Relaxed structures: IrAg2CuAl2

Hydrostatic pressure was applied to IrAg2CuAl2. The atoms and the lattice relaxed at each pressure.

IrAg2CuAl2 (P-4m2), at 4 GPa, relaxed in PBEsol (VASP):
{"group": "P-4m2", "cell": {"a": 4.328, "c": 5.423}, "sites": [["Ag", "2g", 0, 0.5, 0.7126], ["Al", "2g", 0, 0.5, 0.2222], ["Cu", "1d", 0, 0, 0.5], ["Ir", "1a", 0, 0, 0]]}

IrAg2CuAl2 (P-4m2), at 8 GPa, relaxed in PBEsol (VASP):
{"group": "P-4m2", "cell": {"a": 4.276, "c": 5.399}, "sites": [["Ag", "2g", 0, 0.5, 0.7133], ["Al", "2g", 0, 0.5, 0.2255], ["Cu", "1d", 0, 0, 0.5], ["Ir", "1a", 0, 0, 0]]}

IrAg2CuAl2 (P-4m2), at 12 GPa, relaxed in PBEsol (VASP):
{"group": "P-4m2", "cell": {"a": 4.231, "c": 5.38}, "sites": [["Ag", "2g", 0, 0.5, 0.714], ["Al", "2g", 0, 0.5, 0.2282], ["Cu", "1d", 0, 0, 0.5], ["Ir", "1a", 0, 0, 0]]}

IrAg2CuAl2 (P-4m2), at 16 GPa, relaxed in PBEsol (VASP):
{"group": "P-4m2", "cell": {"a": 4.191, "c": 5.362}, "sites": [["Ag", "2g", 0, 0.5, 0.7145], ["Al", "2g", 0, 0.5, 0.2305], ["Cu", "1d", 0, 0, 0.5], ["Ir", "1a", 0, 0, 0]]}
